Relaxed structures: PdPtCo2O4

Biaxial strain was applied to PdPtCo2O4 in the (100) plane. Positive strain is tensile. Indices refer to the conventional cell of the ordered crystal (C2/m). On the hexagonal axes of the simpler crystal in which Pd and Pt aren't told apart, (100) is of the type {0001}. The atoms and the rest of the lattice relaxed, so that the only stress is the imposed one.

PdPtCo2O4 (C2/m), relaxed in PBEsol (VASP):
{"group": "C2/m", "cell": {"a": 11.896, "b": 2.812, "c": 4.864, "beta": 97.84}, "sites": [["Co", "4i", 0.2499, 0, 0.7495], ["O", "4i", 0.1681, 0, 0.0562], ["O", "4i", 0.1689, 0.5, 0.5564], ["Pd", "2d", 0, 0.5, 0.5], ["Pt", "2a", 0, 0, 0]]}

PdPtCo2O4 (C2/m), -3% biaxial strain in the (100) plane, relaxed in PBEsol (VASP):
{"group": "C2/m", "cell": {"a": 12.089, "b": 2.728, "c": 4.718, "beta": 97.47}, "sites": [["Co", "4i", 0.25, 0, 0.7498], ["O", "4i", 0.1659, 0, 0.0555], ["O", "4i", 0.167, 0.5, 0.5558], ["Pd", "2d", 0, 0.5, 0.5], ["Pt", "2a", 0, 0, 0]]}

PdPtCo2O4 (C2/m), -1.5% biaxial strain in the (100) plane, relaxed in PBEsol (VASP):
{"group": "C2/m", "cell": {"a": 11.991, "b": 2.77, "c": 4.791, "beta": 97.66}, "sites": [["Co", "4i", 0.2499, 0, 0.7496], ["O", "4i", 0.167, 0, 0.0558], ["O", "4i", 0.1679, 0.5, 0.5561], ["Pd", "2d", 0, 0.5, 0.5], ["Pt", "2a", 0, 0, 0]]}

PdPtCo2O4 (C2/m), +1.5% biaxial strain in the (100) plane, relaxed in PBEsol (VASP):
{"group": "C2/m", "cell": {"a": 11.806, "b": 2.854, "c": 4.937, "beta": 98.02}, "sites": [["Co", "4i", 0.2498, 0, 0.7494], ["O", "4i", 0.1691, 0, 0.0565], ["O", "4i", 0.1699, 0.5, 0.5567], ["Pd", "2d", 0, 0.5, 0.5], ["Pt", "2a", 0, 0, 0]]}

PdPtCo2O4 (C2/m), +3% biaxial strain in the (100) plane, relaxed in PBEsol (VASP):
{"group": "C2/m", "cell": {"a": 11.718, "b": 2.897, "c": 5.01, "beta": 98.2}, "sites": [["Co", "4i", 0.2498, 0, 0.7493], ["O", "4i", 0.1701, 0, 0.0568], ["O", "4i", 0.1708, 0.5, 0.557], ["Pd", "2d", 0, 0.5, 0.5], ["Pt", "2a", 0, 0, 0]]}

PdPtCo2O4 (C2/m), +3% biaxial strain in the (100) plane, other dimensions held, relaxed in PBEsol (VASP):
{"group": "C2/m", "cell": {"a": 11.903, "b": 2.897, "c": 5.01, "beta": 98.07}, "sites": [["Co", "4i", 0.2499, 0, 0.7494], ["O", "4i", 0.1694, 0, 0.0565], ["O", "4i", 0.1705, 0.5, 0.557], ["Pd", "2d", 0, 0.5, 0.5], ["Pt", "2a", 0, 0, 0]]}
